Relaxed structures: YScAlN3

In YScAlN3, a fraction x of the Y atoms was replaced by In. Every composition used one cell of 12 atoms with 2 of these sites, and the atoms and the lattice relaxed.

YScAlN3 (C2/m), relaxed in HSE06:
{"group": "C2/m", "cell": {"a": 10.486, "b": 3.196, "c": 8.985, "beta": 114.6}, "sites": [["Al", "4i", 0.1656, 0, 0.8446], ["N", "4i", 0.0176, 0.5, 0.7642], ["N", "4i", 0.1604, 0, 0.5899], ["N", "4i", 0.1715, 0, 0.0708], ["Sc", "2b", 0, 0.5, 0], ["Sc", "2d", 0, 0.5, 0.5], ["Y", "4i", 0.1649, 0, 0.3234]]}

YScAlN3 (C2/m), relaxed in PBEsol:
{"group": "C2/m", "cell": {"a": 10.455, "b": 3.191, "c": 8.962, "beta": 114.59}, "sites": [["Al", "4i", 0.1661, 0, 0.8433], ["N", "4i", 0.0175, 0.5, 0.7635], ["N", "4i", 0.1602, 0, 0.5897], ["N", "4i", 0.1715, 0, 0.071], ["Sc", "2b", 0, 0.5, 0], ["Sc", "2d", 0, 0.5, 0.5], ["Y", "4i", 0.1641, 0, 0.3238]]}

YScAlN3 (C2/m), relaxed in r2SCAN:
{"group": "C2/m", "cell": {"a": 10.516, "b": 3.203, "c": 9.014, "beta": 114.63}, "sites": [["Al", "4i", 0.1656, 0, 0.8448], ["N", "4i", 0.0183, 0.5, 0.7645], ["N", "4i", 0.1604, 0, 0.5898], ["N", "4i", 0.1718, 0, 0.0706], ["Sc", "2b", 0, 0.5, 0], ["Sc", "2d", 0, 0.5, 0.5], ["Y", "4i", 0.1646, 0, 0.3234]]}

YScAlN3 (C2/m), relaxed in r2SCAN+SOC:
{"group": "C2/m", "cell": {"a": 10.515, "b": 3.203, "c": 9.015, "beta": 114.64}, "sites": [["Al", "4i", 0.1656, 0, 0.8449], ["N", "4i", 0.0184, 0.5, 0.7646], ["N", "4i", 0.1604, 0, 0.5897], ["N", "4i", 0.1718, 0, 0.0707], ["Sc", "2b", 0, 0.5, 0], ["Sc", "2d", 0, 0.5, 0.5], ["Y", "4i", 0.1646, 0, 0.3234]]}

YInSc2Al2N6 (Cm), relaxed in PBEsol:
{"group": "Cm", "cell": {"a": 10.408, "b": 3.159, "c": 8.894, "beta": 115.32}, "sites": [["Al", "2a", 0.1709, 0, 0.8437], ["Al", "2a", 0.3337, 0.5, 0.1587], ["In", "2a", 0.3348, 0.5, 0.6715], ["N", "2a", 0.0154, 0.5, 0.7604], ["N", "2a", 0.1646, 0, 0.5999], ["N", "2a", 0.1707, 0, 0.0706], ["N", "2a", 0.324, 0.5, 0.9238], ["N", "2a", 0.3424, 0.5, 0.408], ["N", "2a", 0.4827, 0, 0.2362], ["Sc", "2a", 0.0019, 0.5, 0.5088], ["Sc", "2a", 0.4953, 0, 0.992], ["Y", "2a", 0.1636, 0, 0.3263]]}

YInSc2Al2N6 (Cm), relaxed in r2SCAN+SOC:
{"group": "Cm", "cell": {"a": 10.454, "b": 3.169, "c": 8.924, "beta": 115.27}, "sites": [["Al", "2a", 0.1659, 0, 0.8433], ["Al", "2a", 0.329, 0.5, 0.1562], ["In", "2a", 0.1654, 0, 0.3277], ["N", "2a", 0.0183, 0.5, 0.7645], ["N", "2a", 0.158, 0, 0.5906], ["N", "2a", 0.1763, 0, 0.0763], ["N", "2a", 0.3287, 0.5, 0.93], ["N", "2a", 0.3346, 0.5, 0.3987], ["N", "2a", 0.4854, 0, 0.2397], ["Sc", "2a", 0.0039, 0.5, 0.0081], ["Sc", "2a", 0.4984, 0, 0.4912], ["Y", "2a", 0.336, 0.5, 0.6738]]}

InScAlN3 (C2/m), relaxed in HSE06:
{"group": "C2/m", "cell": {"a": 10.301, "b": 3.116, "c": 8.873, "beta": 115.63}, "sites": [["Al", "4i", 0.17, 0, 0.8425], ["In", "4i", 0.1639, 0, 0.3269], ["N", "4i", 0.0162, 0.5, 0.7605], ["N", "4i", 0.1654, 0, 0.5964], ["N", "4i", 0.1748, 0, 0.0748], ["Sc", "2b", 0, 0.5, 0], ["Sc", "2d", 0, 0.5, 0.5]]}

InScAlN3 (C2/m), relaxed in PBEsol:
{"group": "C2/m", "cell": {"a": 10.294, "b": 3.117, "c": 8.886, "beta": 115.7}, "sites": [["Al", "4i", 0.1702, 0, 0.842], ["In", "4i", 0.1631, 0, 0.3268], ["N", "4i", 0.0174, 0.5, 0.7608], ["N", "4i", 0.1649, 0, 0.597], ["N", "4i", 0.1744, 0, 0.0744], ["Sc", "2b", 0, 0.5, 0], ["Sc", "2d", 0, 0.5, 0.5]]}

InScAlN3 (C2/m), relaxed in r2SCAN:
{"group": "C2/m", "cell": {"a": 10.332, "b": 3.123, "c": 8.901, "beta": 115.66}, "sites": [["Al", "4i", 0.1701, 0, 0.8426], ["In", "4i", 0.1635, 0, 0.3268], ["N", "4i", 0.0168, 0.5, 0.7608], ["N", "4i", 0.1655, 0, 0.597], ["N", "4i", 0.1751, 0, 0.0746], ["Sc", "2b", 0, 0.5, 0], ["Sc", "2d", 0, 0.5, 0.5]]}
